Relaxed structures from a DFT study of interstitial Al in BN (F-43m)

They can include metastable forms and reference structures, such as a clean host or a free molecule. Learned potentials proposed many of the starting structures, and made any amorphous part.

A periodic cell (AlB140N140, charge +3), relaxed in r2SCAN:
281
Lattice="0 -10.829 -7.2194 10.829 7.2194 0 7.2194 0 10.829" pbc="T T T"
B 10.818 -3.61 -7.215
N 0.892 -9.926 -6.307
N 2.702 -8.118 -6.315
N 9.924 -4.511 -6.315
B 3.595 -9.016 -5.386
B 1.786 -7.206 -5.397
B 5.403 -7.206 -5.389
B 7.216 -5.409 -5.409
B 9.021 -3.606 -5.415
B 10.817 -1.799 -5.408
N 2.703 -9.922 -4.511
N 0.896 -8.117 -4.509
N 4.506 -8.117 -4.508
N 2.7 -6.312 -4.508
N 6.305 -6.313 -4.517
N 4.504 -4.509 -4.511
N 8.116 -4.508 -4.516
N 6.31 -2.706 -4.511
N 9.923 -2.7 -4.515
B 1.801 -9.018 -3.604
B 3.602 -7.213 -3.6
B 7.206 -7.218 -3.619
B 1.798 -5.41 -3.604
B 5.405 -5.411 -3.607
B 9.018 -5.408 -3.623
B 3.598 -3.615 -3.609
B 7.215 -3.612 -3.61
B 10.828 -3.597 -3.622
B 5.404 -1.83 -3.618
B 9.028 -1.809 -3.607
B 10.83 0.004 -3.604
N 2.705 -8.118 -2.707
N 6.314 -8.121 -2.712
N 4.508 -6.314 -2.707
N 8.094 -6.314 -2.738
N 2.701 -4.511 -2.706
N 6.308 -4.508 -2.711
N 9.924 -4.485 -2.736
N 4.505 -2.71 -2.708
N 8.119 -2.705 -2.706
N 11.733 -2.704 -2.71
N 6.32 -0.921 -2.708
N 9.928 -0.905 -2.703
N 8.141 0.896 -2.708
N 11.729 0.904 -2.704
B 3.611 -9.018 -1.806
B 5.411 -7.217 -1.806
B 8.986 -7.2 -1.846
B 3.607 -5.414 -1.803
B 7.205 -5.41 -1.812
B 10.811 -5.377 -1.847
B 1.8 -3.613 -1.805
B 5.408 -3.618 -1.804
B 9.022 -3.604 -1.81
B 12.64 -3.6 -1.811
B 3.593 -1.831 -1.81
B 7.228 -1.83 -1.797
B 10.837 -1.807 -1.802
B 5.413 -0.152 -1.802
B 9.052 -0.014 -1.795
B 12.635 0.002 -1.801
B 7.372 1.802 -1.801
B 10.838 1.805 -1.802
N 9.813 -6.203 -1.02
N 4.513 -8.118 -0.906
N 8.116 -8.122 -0.906
N 2.708 -6.316 -0.903
N 6.315 -6.315 -0.906
N 4.511 -4.511 -0.903
N 8.097 -4.487 -0.907
N 11.735 -4.508 -0.907
N 2.703 -2.708 -0.904
N 6.312 -2.706 -0.9
N 9.928 -2.709 -0.903
N 13.542 -2.702 -0.907
N 0.892 -0.909 -0.901
N 4.505 -0.92 -0.895
N 8.121 -0.903 -0.898
N 11.735 -0.904 -0.901
N 6.287 0.93 -0.93
N 9.933 0.897 -0.898
N 8.142 2.709 -0.894
N 11.731 2.707 -0.902
N 9.925 4.513 -0.902
B 5.415 -9.017 -0.004
B 3.612 -7.218 -0.003
B 7.21 -7.217 -0.003
B 5.414 -5.416 -0.001
B 8.987 -5.379 -0.022
B 12.674 -5.356 0.002
B 3.609 -3.615 -0.001
B 7.212 -3.608 0.001
B 10.835 -3.605 -0.001
B 14.456 -3.587 -0.006
B 1.798 -1.812 0.001
B 5.418 -1.83 0.011
B 9.039 -1.819 0.01
B 12.641 -1.802 -0.002
B 3.596 -0.021 0.022
B 10.842 -0.006 0.004
B 9.054 1.796 0.013
B 12.638 1.803 0
B 7.242 3.62 0.024
B 10.834 3.608 0
B 9.029 5.42 0.003
B 7.281 -0.062 0.061
B 5.415 1.803 0.153
N 6.316 -8.119 0.901
N 4.515 -6.316 0.899
N 8.117 -6.316 0.902
N 2.709 -4.511 0.899
N 6.317 -4.511 0.901
N 9.928 -4.509 0.902
N 13.566 -4.481 0.902
N 4.515 -2.708 0.902
N 8.123 -2.709 0.904
N 11.736 -2.708 0.9
N 15.35 -2.698 0.9
N 2.708 -0.906 0.906
N 6.319 -0.901 0.9
N 9.931 -0.908 0.903
N 13.541 -0.903 0.9
N 4.507 0.898 0.922
N 8.122 0.897 0.9
N 11.736 0.899 0.902
N 6.321 2.71 0.922
N 9.931 2.704 0.905
N 8.126 4.511 0.909
N 11.731 4.511 0.901
N 11.834 -6.198 1.003
B 7.194 -9.026 1.811
B 5.413 -7.216 1.802
B 8.964 -7.223 1.842
B 3.615 -5.415 1.796
B 7.213 -5.411 1.806
B 10.834 -5.358 1.843
B 5.419 -3.614 1.801
B 9.024 -3.609 1.81
B 12.643 -3.588 1.809
B 16.244 -3.602 1.803
B 3.612 -1.809 1.806
B 7.23 -1.818 1.816
B 10.835 -1.811 1.804
B 14.444 -1.799 1.802
B 1.799 0 1.81
B 5.422 -0.011 1.83
B 9.039 -0.014 1.814
B 12.64 -0.005 1.798
B 7.232 1.796 1.83
B 10.837 1.799 1.803
B 9.032 3.608 1.81
B 12.638 3.609 1.799
B 10.83 5.416 1.804
N 6.31 -9.926 2.712
N 8.089 -8.121 2.736
N 6.315 -6.314 2.708
N 9.925 -6.317 2.715
N 4.521 -4.511 2.697
N 8.12 -4.512 2.708
N 11.733 -4.482 2.735
N 15.347 -4.505 2.71
N 6.32 -2.707 2.704
N 9.926 -2.708 2.709
N 13.541 -2.702 2.709
N 4.515 -0.902 2.705
N 8.124 -0.906 2.707
N 11.735 -0.912 2.699
N 15.343 -0.9 2.707
N 6.319 0.9 2.711
N 9.928 0.896 2.702
N 13.543 0.899 2.699
N 8.123 2.703 2.705
N 11.736 2.704 2.701
N 9.928 4.512 2.705
N 13.542 4.513 2.701
N 11.733 6.32 2.704
B 8.984 -9.022 3.637
B 7.196 -7.214 3.625
B 5.419 -5.411 3.6
B 9.006 -5.399 3.624
B 12.631 -5.379 3.637
B 7.219 -3.608 3.609
B 10.825 -3.592 3.624
B 14.44 -3.6 3.612
B 5.421 -1.803 3.606
B 9.022 -1.811 3.609
B 12.635 -1.808 3.604
B 16.237 -1.801 3.612
B 3.612 0.005 3.609
B 7.222 -0.005 3.612
B 10.831 -0.019 3.589
B 14.442 -0.001 3.599
B 5.413 1.807 3.617
B 9.025 1.798 3.605
B 12.643 1.797 3.583
B 10.833 3.609 3.598
B 14.456 3.611 3.586
B 12.639 5.419 3.599
B 10.763 -7.157 3.674
N 8.113 -6.312 4.518
N 11.724 -6.316 4.512
N 6.316 -4.509 4.511
N 9.92 -4.507 4.517
N 13.534 -4.504 4.521
N 4.518 -2.703 4.504
N 8.118 -2.708 4.51
N 11.729 -2.7 4.52
N 15.338 -2.704 4.514
N 6.318 -0.901 4.507
N 9.924 -0.907 4.508
N 13.539 -0.909 4.507
N 17.135 -0.898 4.521
N 4.511 0.905 4.508
N 8.123 0.9 4.509
N 11.735 0.873 4.48
N 15.349 0.903 4.505
N 9.928 2.705 4.503
N 13.566 2.706 4.479
N 11.735 4.513 4.502
N 13.539 6.32 4.506
B 7.216 -5.407 5.417
B 10.812 -5.4 5.43
B 5.427 -3.598 5.398
B 9.014 -3.608 5.416
B 12.627 -3.606 5.42
B 7.217 -1.805 5.407
B 10.816 -1.815 5.405
B 14.438 -1.81 5.413
B 5.417 0.006 5.407
B 9.01 -0.013 5.399
B 12.633 -0.026 5.38
B 16.244 0.001 5.415
B 7.213 1.803 5.408
B 10.835 1.766 5.354
B 14.465 1.806 5.378
B 12.673 3.605 5.352
B 14.453 5.432 5.395
N 11.834 2.606 6.195
N 8.116 -4.508 6.319
N 6.316 -2.705 6.312
N 9.919 -2.707 6.317
N 8.116 -0.905 6.312
N 11.727 -0.901 6.32
N 15.344 -0.907 6.322
N 6.314 0.903 6.311
N 9.927 0.896 6.317
N 13.572 0.868 6.294
N 17.143 0.907 6.319
N 15.341 2.71 6.316
N 13.545 4.511 6.314
N 15.346 6.322 6.31
B 12.674 1.764 7.042
B 7.221 -3.605 7.215
B 9.007 -1.817 7.209
B 10.765 -0.062 7.16
B 7.199 -0.011 7.213
B 14.459 -0.023 7.211
B 8.965 1.768 7.222
B 16.268 1.812 7.21
Al 10.811 3.627 7.199
B 14.501 3.671 7.157
B 16.252 5.427 7.206
N 8.118 -2.706 8.121
N 6.308 -0.907 8.119
N 9.922 -0.902 8.121
N 8.088 0.877 8.123
N 17.148 2.71 8.121
N 15.34 4.511 8.119
N 11.758 0.919 8.151
N 9.806 2.607 8.223
N 13.519 2.677 8.151
B 7.212 -1.807 9.022
B 8.985 -0.024 9.024
B 12.625 1.812 9.016
B 16.269 3.621 9.02
B 14.464 5.45 9.023
B 10.65 1.766 9.065
B 12.674 3.786 9.065
N 11.759 2.678 9.91
N 9.899 0.87 9.962
N 13.57 4.535 9.963

A periodic cell (AlB140N140, charge +1), relaxed in r2SCAN with forces of up to 0.12 eV/Å left:
281
Lattice="0 -10.829 -7.2194 10.829 7.2194 0 7.2194 0 10.829" pbc="T T T"
B 10.824 -3.61 -7.212
N 0.885 -9.927 -6.296
N 2.692 -8.117 -6.289
N 9.926 -4.511 -6.315
B 3.603 -9.021 -5.394
B 1.796 -7.213 -5.398
B 5.407 -7.21 -5.399
B 7.218 -5.404 -5.403
B 9.025 -3.606 -5.416
B 10.821 -1.801 -5.406
N 2.704 -9.926 -4.503
N 0.895 -8.118 -4.503
N 4.509 -8.118 -4.502
N 2.702 -6.31 -4.501
N 6.308 -6.308 -4.511
N 4.508 -4.5 -4.504
N 8.118 -4.5 -4.513
N 6.316 -2.693 -4.509
N 9.923 -2.7 -4.513
B 1.802 -9.021 -3.604
B 3.607 -7.215 -3.603
B 7.205 -7.215 -3.621
B 1.803 -5.41 -3.603
B 5.408 -5.406 -3.607
B 9.017 -5.403 -3.622
B 3.607 -3.603 -3.605
B 7.215 -3.601 -3.608
B 10.827 -3.596 -3.621
B 9.026 -1.804 -3.612
B 10.826 0.003 -3.604
N 2.706 -8.12 -2.705
N 6.316 -8.122 -2.709
N 4.512 -6.313 -2.706
N 8.096 -6.311 -2.736
N 2.706 -4.507 -2.704
N 6.311 -4.502 -2.71
N 9.922 -4.484 -2.735
N 4.51 -2.695 -2.704
N 8.114 -2.694 -2.71
N 11.73 -2.705 -2.707
N 6.303 -0.876 -2.71
N 9.92 -0.899 -2.706
N 8.101 0.916 -2.709
N 11.728 0.905 -2.704
B 3.611 -9.025 -1.808
B 5.415 -7.218 -1.808
B 8.988 -7.202 -1.849
B 3.61 -5.413 -1.805
B 7.21 -5.405 -1.815
B 10.812 -5.378 -1.848
B 1.803 -3.611 -1.803
B 5.412 -3.603 -1.805
B 9.017 -3.597 -1.813
B 12.636 -3.61 -1.808
B 3.606 -1.812 -1.792
B 7.218 -1.797 -1.803
B 10.828 -1.804 -1.805
B 9.021 -0.003 -1.802
B 12.634 0 -1.805
B 10.828 1.803 -1.804
B 5.413 -0.052 -1.705
B 7.273 1.804 -1.705
N 9.835 -6.224 -1.019
N 4.516 -8.124 -0.909
N 8.126 -8.123 -0.905
N 2.708 -6.317 -0.906
N 6.321 -6.315 -0.91
N 4.514 -4.509 -0.906
N 8.104 -4.49 -0.91
N 11.732 -4.517 -0.905
N 2.704 -2.709 -0.899
N 6.312 -2.697 -0.904
N 9.924 -2.707 -0.907
N 13.54 -2.711 -0.907
N 0.894 -0.911 -0.894
N 4.507 -0.931 -0.857
N 8.118 -0.901 -0.9
N 11.732 -0.905 -0.906
N 9.924 0.901 -0.902
N 8.152 2.71 -0.856
N 11.729 2.707 -0.903
N 9.927 4.51 -0.898
N 6.326 0.892 -0.85
B 5.42 -9.025 -0.008
B 3.615 -7.223 -0.011
B 7.223 -7.219 -0.007
B 5.421 -5.414 -0.009
B 9.003 -5.388 -0.025
B 12.663 -5.391 0.019
B 3.612 -3.613 -0.002
B 7.216 -3.6 -0.007
B 10.829 -3.612 -0.005
B 14.451 -3.604 -0.004
B 1.802 -1.809 0.006
B 5.415 -1.821 0.024
B 9.025 -1.808 -0.001
B 12.636 -1.811 -0.009
B 3.594 -0.016 0.045
B 7.229 -0.013 0.03
B 10.829 -0.006 -0.006
B 5.407 1.81 0.049
B 9.042 1.801 0.023
B 12.635 1.801 -0.007
B 7.235 3.626 0.044
B 10.832 3.607 0.002
B 9.029 5.416 0.006
N 6.325 -8.125 0.894
N 4.52 -6.32 0.888
N 8.131 -6.32 0.893
N 2.71 -4.516 0.894
N 6.326 -4.511 0.891
N 9.93 -4.514 0.899
N 13.561 -4.498 0.902
N 4.516 -2.717 0.908
N 8.123 -2.707 0.901
N 11.733 -2.716 0.892
N 15.352 -2.708 0.894
N 2.703 -0.912 0.921
N 6.32 -0.91 0.918
N 9.925 -0.908 0.895
N 13.541 -0.91 0.888
N 4.507 0.898 0.927
N 8.125 0.897 0.913
N 11.732 0.896 0.893
N 6.317 2.713 0.922
N 9.935 2.706 0.91
N 8.132 4.52 0.922
N 11.732 4.511 0.901
N 11.843 -6.228 1.025
B 7.212 -9.028 1.81
B 5.426 -7.221 1.787
B 8.996 -7.231 1.841
B 3.623 -5.419 1.781
B 7.232 -5.413 1.792
B 10.84 -5.384 1.843
B 5.428 -3.614 1.794
B 9.024 -3.61 1.804
B 12.638 -3.609 1.801
B 16.247 -3.61 1.803
B 3.613 -1.81 1.807
B 7.223 -1.81 1.811
B 10.827 -1.818 1.788
B 14.447 -1.811 1.787
B 1.799 0.002 1.813
B 5.416 -0.005 1.82
B 9.024 -0.008 1.801
B 12.637 -0.014 1.781
B 7.217 1.802 1.813
B 10.832 1.798 1.795
B 9.027 3.612 1.809
B 12.639 3.609 1.791
B 10.829 5.418 1.8
N 6.317 -9.93 2.708
N 8.099 -8.123 2.734
N 6.335 -6.317 2.686
N 9.923 -6.313 2.723
N 4.535 -4.515 2.679
N 8.124 -4.512 2.705
N 11.731 -4.485 2.736
N 15.35 -4.508 2.713
N 6.322 -2.711 2.707
N 9.925 -2.708 2.705
N 13.543 -2.72 2.689
N 4.513 -0.906 2.712
N 8.123 -0.906 2.709
N 11.731 -0.926 2.676
N 15.354 -0.911 2.685
N 6.318 0.9 2.714
N 9.922 0.892 2.689
N 13.549 0.889 2.676
N 8.112 2.707 2.698
N 11.736 2.704 2.689
N 9.926 4.518 2.7
N 13.544 4.514 2.692
N 11.73 6.325 2.699
B 7.214 -7.217 3.616
B 5.449 -5.416 3.572
B 9.019 -5.408 3.618
B 7.223 -3.609 3.609
B 10.824 -3.597 3.622
B 14.442 -3.608 3.61
B 5.421 -1.806 3.608
B 9.021 -1.81 3.607
B 12.635 -1.834 3.574
B 16.248 -1.807 3.604
B 3.612 -0.001 3.613
B 7.22 -0.005 3.612
B 10.821 -0.031 3.561
B 14.459 -0.017 3.565
B 5.413 1.804 3.614
B 9.006 1.8 3.583
B 12.648 1.791 3.55
B 10.825 3.615 3.578
B 14.47 3.615 3.562
B 12.638 5.431 3.584
B 8.992 -9.026 3.654
B 10.811 -7.202 3.655
B 12.636 -5.379 3.655
N 13.546 -0.953 4.448
N 11.726 0.853 4.426
N 15.395 0.894 4.447
N 13.586 2.712 4.427
N 8.117 -6.313 4.52
N 11.724 -6.299 4.537
N 6.32 -4.512 4.508
N 9.921 -4.505 4.521
N 13.538 -4.489 4.535
N 4.518 -2.71 4.504
N 8.121 -2.708 4.514
N 11.729 -2.698 4.517
N 15.346 -2.709 4.507
N 6.319 -0.906 4.513
N 9.926 -0.907 4.504
N 17.146 -0.903 4.512
N 4.513 0.9 4.513
N 8.124 0.9 4.509
N 9.899 2.704 4.462
N 11.734 4.538 4.463
N 13.537 6.314 4.51
B 12.641 -0.081 5.29
B 10.794 1.763 5.275
B 14.523 1.797 5.29
B 12.676 3.644 5.275
B 7.219 -5.41 5.417
B 10.822 -5.403 5.43
B 5.417 -3.608 5.409
B 9.021 -3.606 5.419
B 12.631 -3.595 5.426
B 7.219 -1.807 5.413
B 10.823 -1.8 5.414
B 14.445 -1.818 5.399
B 5.416 -0.003 5.411
B 9.023 -0.007 5.409
B 16.259 -0.003 5.401
B 7.219 1.802 5.411
B 14.445 5.412 5.407
N 11.79 2.648 5.991
N 13.654 0.787 6.061
N 8.119 -4.509 6.322
N 6.313 -2.711 6.318
N 9.926 -2.699 6.322
N 8.123 -0.904 6.317
N 11.745 -0.881 6.314
N 15.351 -0.91 6.307
N 6.319 0.898 6.313
N 9.944 0.911 6.314
N 17.142 0.904 6.318
N 15.325 2.692 6.311
N 13.528 4.491 6.313
N 15.342 6.311 6.313
B 12.722 1.717 6.506
B 7.217 -3.61 7.221
B 9.02 -1.806 7.223
B 12.632 -1.795 7.221
B 7.21 -0.012 7.22
B 10.821 0.001 7.238
B 14.456 -0.014 7.187
B 8.997 1.776 7.241
B 16.241 1.805 7.218
Al 10.854 3.585 7.198
B 14.439 3.613 7.236
B 16.242 5.412 7.22
B 12.654 1.784 7.939
N 8.119 -2.708 8.125
N 6.312 -0.911 8.122
N 9.924 -0.899 8.132
N 8.102 0.877 8.126
N 17.14 2.707 8.124
N 15.338 4.509 8.13
N 9.838 2.595 8.243
N 11.642 0.861 8.347
N 13.578 2.794 8.348
B 7.216 -1.809 9.027
B 9.005 -0.011 9.046
B 16.251 3.609 9.036
B 14.45 5.43 9.044
B 10.739 1.78 9.174
B 12.658 3.699 9.175
N 9.879 0.876 10.011
N 11.711 2.727 9.999
N 13.562 4.561 10.012

A periodic cell (AlB140N140, charge -1), relaxed in r2SCAN with forces of up to 0.13 eV/Å left:
281
Lattice="0 -10.829 -7.2194 10.829 7.2194 0 7.2194 0 10.829" pbc="T T T"
N 0.895 -9.924 -6.318
N 2.721 -8.124 -6.313
N 9.917 -4.509 -6.316
B 3.612 -9.022 -5.415
B 1.834 -7.198 -5.376
B 5.427 -7.223 -5.402
B 7.221 -5.418 -5.405
B 9.016 -3.609 -5.409
B 10.807 -1.793 -5.422
N 2.704 -9.925 -4.514
N 0.9 -8.121 -4.509
N 4.522 -8.127 -4.505
N 2.746 -6.316 -4.474
N 6.327 -6.321 -4.498
N 4.537 -4.509 -4.486
N 8.12 -4.515 -4.504
N 6.318 -2.71 -4.5
N 9.918 -2.711 -4.504
B 1.798 -9.023 -3.615
B 3.624 -7.22 -3.597
B 7.225 -7.221 -3.6
B 1.804 -5.408 -3.611
B 5.425 -5.415 -3.594
B 9.022 -5.414 -3.602
B 3.613 -3.606 -3.606
B 7.221 -3.612 -3.599
B 10.817 -3.605 -3.608
B 5.416 -1.806 -3.604
B 9.017 -1.808 -3.606
B 10.821 0 -3.619
N 2.704 -8.125 -2.709
N 6.322 -8.124 -2.702
N 4.519 -6.319 -2.695
N 8.125 -6.319 -2.698
N 2.693 -4.503 -2.714
N 6.321 -4.512 -2.694
N 9.925 -4.514 -2.704
N 4.511 -2.704 -2.705
N 8.12 -2.712 -2.698
N 11.727 -2.708 -2.71
N 6.318 -0.911 -2.699
N 9.92 -0.905 -2.708
N 8.119 0.901 -2.705
N 11.718 0.905 -2.717
B 3.606 -9.028 -1.81
B 5.417 -7.222 -1.797
B 3.581 -5.412 -1.828
B 7.221 -5.415 -1.79
B 10.848 -5.417 -1.819
B 1.79 -3.6 -1.811
B 5.405 -3.608 -1.808
B 9.021 -3.613 -1.796
B 12.635 -3.608 -1.809
B 3.608 -1.802 -1.807
B 7.217 -1.813 -1.798
B 10.822 -1.808 -1.809
B 5.422 -0.01 -1.802
B 9.021 -0.004 -1.807
B 12.613 -0.002 -1.823
B 7.222 1.801 -1.804
B 10.818 1.807 -1.815
N 4.501 -8.125 -0.91
N 8.132 -8.131 -0.908
N 2.668 -6.317 -0.933
N 6.308 -6.307 -0.891
N 9.976 -6.32 -0.94
N 4.46 -4.504 -0.94
N 8.121 -4.519 -0.887
N 11.745 -4.511 -0.911
N 2.688 -2.696 -0.909
N 6.311 -2.714 -0.897
N 9.927 -2.712 -0.902
N 13.535 -2.709 -0.907
N 0.894 -0.896 -0.905
N 4.518 -0.911 -0.901
N 8.122 -0.909 -0.901
N 11.719 -0.905 -0.911
N 6.326 0.893 -0.899
N 9.921 0.903 -0.907
N 8.122 2.706 -0.901
N 11.714 2.714 -0.912
N 9.918 4.516 -0.904
B 5.311 -5.415 -0.06
B 5.414 -9.018 0
B 3.552 -7.227 -0.041
B 7.253 -7.209 0.005
B 9.092 -5.426 -0.04
B 12.642 -5.418 -0.004
B 3.575 -3.595 -0.015
B 7.205 -3.627 0.016
B 10.845 -3.614 -0.002
B 14.439 -3.611 -0.004
B 1.79 -1.792 -0.004
B 5.409 -1.802 -0.001
B 9.022 -1.815 0
B 12.623 -1.81 -0.009
B 3.619 -0.007 -0.002
B 7.223 -0.007 0.001
B 10.819 -0.003 -0.008
B 5.426 1.796 0.003
B 9.021 1.803 -0.001
B 12.607 1.808 -0.018
B 7.222 3.607 0.004
B 10.816 3.616 -0.005
B 9.018 5.418 0.001
N 8.32 -6.386 0.782
N 4.399 -6.326 0.829
N 6.12 -4.461 0.839
N 6.308 -8.101 0.916
N 11.757 -6.324 0.895
N 2.669 -4.497 0.885
N 9.97 -4.508 0.896
N 13.54 -4.513 0.899
N 4.462 -2.671 0.895
N 8.122 -2.721 0.909
N 11.738 -2.707 0.896
N 15.334 -2.708 0.899
N 2.69 -0.89 0.901
N 6.318 -0.907 0.903
N 9.927 -0.904 0.899
N 13.509 -0.912 0.887
N 4.52 0.896 0.907
N 8.124 0.898 0.903
N 11.719 0.904 0.893
N 6.328 2.701 0.91
N 9.921 2.709 0.9
N 8.121 4.512 0.907
N 11.714 4.522 0.897
B 7.245 -9.056 1.787
B 5.217 -7.26 1.768
B 9.07 -7.232 1.819
B 6.544 -5.421 1.808
B 10.871 -5.427 1.815
B 5.315 -3.554 1.802
B 9.102 -3.566 1.818
B 12.632 -3.617 1.807
B 16.238 -3.609 1.804
B 3.579 -1.779 1.801
B 7.221 -1.816 1.802
B 10.851 -1.79 1.805
B 14.4 -1.833 1.802
B 1.79 0.013 1.802
B 5.417 -0.002 1.806
B 9.025 -0.005 1.803
B 12.623 0.001 1.796
B 7.224 1.801 1.808
B 10.821 1.805 1.8
B 14.377 1.82 1.785
B 9.022 3.61 1.807
B 12.608 3.624 1.798
B 10.817 5.424 1.804
B 7.951 -5.663 2.085
N 8.233 -8.276 2.609
N 6.307 -9.931 2.703
N 5.801 -6.285 2.657
N 10.039 -6.334 2.728
N 11.752 -4.51 2.716
N 15.335 -4.514 2.707
N 4.405 -4.445 2.711
N 6.31 -2.718 2.692
N 9.983 -2.665 2.709
N 13.518 -2.723 2.708
N 15.259 -0.954 2.703
N 4.508 -0.9 2.705
N 8.126 -0.909 2.706
N 11.741 -0.891 2.705
N 6.323 0.898 2.709
N 9.927 0.899 2.705
N 13.513 0.908 2.702
N 8.126 2.705 2.712
N 11.721 2.711 2.701
N 9.922 4.514 2.709
N 13.502 4.539 2.702
N 11.717 6.327 2.707
N 8.346 -4.383 2.788
Al 7.259 -7.033 3.431
B 9.05 -9.057 3.589
B 10.874 -7.229 3.62
B 5.226 -5.385 3.64
B 9.088 -5.416 3.638
B 12.642 -5.42 3.62
B 7.263 -3.614 3.595
B 10.859 -3.602 3.63
B 14.429 -3.618 3.615
B 18.041 -3.6 3.609
B 5.413 -1.808 3.606
B 9.042 -1.802 3.609
B 12.632 -1.806 3.615
B 16.219 -1.816 3.619
B 3.607 0.003 3.607
B 7.223 -0.006 3.608
B 10.833 0.001 3.609
B 14.399 -0.01 3.618
B 5.419 1.802 3.612
B 9.027 1.801 3.61
B 12.62 1.81 3.61
B 10.826 3.612 3.607
B 14.386 3.646 3.611
B 12.619 5.43 3.602
N 11.761 -6.323 4.536
N 6.314 -4.53 4.481
N 13.54 -4.518 4.522
N 4.503 -2.701 4.508
N 8.133 -2.7 4.518
N 11.75 -2.699 4.524
N 15.319 -2.723 4.517
N 6.318 -0.906 4.508
N 9.934 -0.899 4.513
N 13.521 -0.907 4.522
N 17.071 -0.939 4.55
N 4.513 0.9 4.509
N 8.126 0.897 4.51
N 11.73 0.902 4.511
N 9.931 2.703 4.507
N 13.514 2.717 4.516
N 11.736 4.517 4.499
N 13.534 6.322 4.507
N 10.005 -4.49 4.564
N 15.263 0.904 4.557
N 8.242 -6.216 4.672
B 7.247 -5.397 5.444
B 10.864 -5.408 5.443
B 5.415 -3.614 5.4
B 9.049 -3.605 5.424
B 12.644 -3.61 5.427
B 7.226 -1.809 5.41
B 10.836 -1.803 5.419
B 14.431 -1.81 5.424
B 5.415 0 5.411
B 9.031 -0.003 5.413
B 12.626 -0.002 5.422
B 16.22 -0.011 5.425
B 7.227 1.802 5.416
B 10.834 1.802 5.414
B 14.404 1.805 5.438
B 9.039 3.607 5.414
B 12.63 3.611 5.411
B 14.437 5.418 5.411
N 8.122 -4.479 6.341
N 6.313 -2.707 6.309
N 9.936 -2.697 6.326
N 8.123 -0.908 6.309
N 11.734 -0.905 6.322
N 15.321 -0.906 6.335
N 6.316 0.903 6.314
N 9.937 0.893 6.31
N 13.52 0.899 6.333
N 17.137 0.905 6.319
N 11.746 2.702 6.309
N 15.335 2.708 6.314
N 13.54 4.513 6.311
N 15.34 6.317 6.312
B 7.218 -3.596 7.222
B 9.026 -1.801 7.218
B 7.223 -0.008 7.208
B 10.836 -0.004 7.221
B 14.431 -0.005 7.229
B 9.048 1.797 7.219
B 12.634 1.798 7.225
B 16.239 1.804 7.215
B 10.855 3.592 7.213
B 14.44 3.61 7.217
B 16.24 5.414 7.214
N 8.114 -2.694 8.124
N 6.312 -0.903 8.116
N 9.93 -0.905 8.12
N 8.125 0.875 8.092
N 11.751 0.884 8.125
N 9.998 2.664 8.101
N 13.544 2.703 8.122
N 17.138 2.712 8.119
N 15.339 4.512 8.12
B 7.213 -1.796 9.023
B 9.031 -0.003 9.019
B 10.858 1.785 9.019
B 12.645 3.603 9.026
B 16.239 3.611 9.022
B 14.438 5.413 9.024
N 9.961 0.87 9.926
N 11.761 2.688 9.932
N 13.544 4.509 9.931
